Relaxed structures: K2S

In K2S, every S atom was replaced by Se, Te or Pt. Each began in the structure of K2S, and the atoms and the lattice relaxed within its symmetry.

K2S (Fm-3m), relaxed in LDA (Quantum ESPRESSO):
{"group": "Fm-3m", "cell": {"a": 7.187}, "sites": [["K", "8c", 0.25, 0.25, 0.25], ["S", "4a", 0, 0, 0]]}

K2Pt (Fm-3m), relaxed in PBEsol (GPAW):
{"group": "Fm-3m", "cell": {"a": 7.462}, "sites": [["K", "8c", 0.25, 0.25, 0.25], ["Pt", "4a", 0, 0, 0]]}

K2Pt (Fm-3m), relaxed in LDA (Quantum ESPRESSO):
{"group": "Fm-3m", "cell": {"a": 7.268}, "sites": [["K", "8c", 0.25, 0.25, 0.25], ["Pt", "4a", 0, 0, 0]]}

K2Se (Fm-3m), held on the lattice of K2S, relaxed in PBEsol (GPAW):
{"group": "Fm-3m", "cell": {"a": 7.317}, "sites": [["K", "8c", 0.25, 0.25, 0.25], ["Se", "4a", 0, 0, 0]]}

K2Se (Fm-3m), held on the lattice of K2S, relaxed in LDA (Quantum ESPRESSO):
{"group": "Fm-3m", "cell": {"a": 7.187}, "sites": [["K", "8c", 0.25, 0.25, 0.25], ["Se", "4a", 0, 0, 0]]}
